Crystal record: Rb2SrZn2Se2S2 (Cm)

This crystal was derived from Cs2SrZn2S4 (C2/m) by replacing Cs by Rb, then replacing 50% of the S by Se in an ordered pattern.

The geometry is from r2SCAN (VASP, 450 eV cutoff) under symmetry constraints. Single-point runs followed with G0W0@HSE06 (VASP).

Computing times, on virtual CPUs of a shared Intel Xeon server
Method | k-points | One run
r2SCAN (VASP) | 6×4×6 | not given
r2SCAN (GPAW) | 6×4×6 | 7.7 min on 8 CPUs
revTPSS (VASP) | 6×4×6 | not given
HSE06 (VASP) | 4×2×4 | not given
G0W0@HSE06 (VASP) | 3×2×3 | not given
evGW0@r2SCAN (VASP) | 3×2×3 | not given
One run is the wall time to compute the 9-atom cell from scratch, at fixed geometry with those k-points, plus any analysis of its bands, orbitals and charges, which differs between methods.

The G0W0@HSE06 gap is rough, as its basis and k-mesh aren't fully converged. The formation energy's elemental references include the S8 molecule.

data_Rb2SrZn2Se2S2
_symmetry_space_group_name_H-M 'Cm'
_symmetry_Int_Tables_number 8
_cell_length_a 16.066
_cell_length_b 4.153
_cell_length_c 8.138
_cell_angle_alpha 90
_cell_angle_beta 111.03
_cell_angle_gamma 90
loop_
_atom_site_label
_atom_site_fract_x
_atom_site_fract_y
_atom_site_fract_z
Se1 0.7923 0 0.8375
S1 0.21 0 0.1531
Se2 0.5262 0 0.7598
S2 0.4697 0 0.2381
Zn1 0.6739 0 0.9751
Zn2 0.3288 0 0.0339
Sr1 0.0031 0 0.0127
Rb1 0.872 0 0.4472
Rb2 0.1239 0 0.5425

At 0 K, the machine-learned potential MACE-MPA-0 finds no imaginary vibration in a supercell of 18 atoms. Its r2SCAN energy of mixing from Rb2SrZn2S4 and Rb2SrZn2Se4 in the C2/m structure is +5 meV/atom.

Property | Method and value
Band gap (eV) | r2SCAN gives 2.27, G0W0@HSE06 gives 3.56
Formation energy (eV/atom) | r2SCAN gives −1.420
Volume per atom (Å³) | r2SCAN gives 28.16
Harmonic-mean electron mass (m_e) | r2SCAN gives 0.280

In r2SCAN the valence edge is mainly Se p and S p. The self-consistent evGW0@r2SCAN in the program VASP gives a band gap of 3.53 eV. HLE16 in the program VASP disagrees on the harmonic-mean electron mass, giving 0.450 m_e. The hybrid DD-r2SCANH in the program VASP has no result, as it needs a permittivity, and no sound one was reached.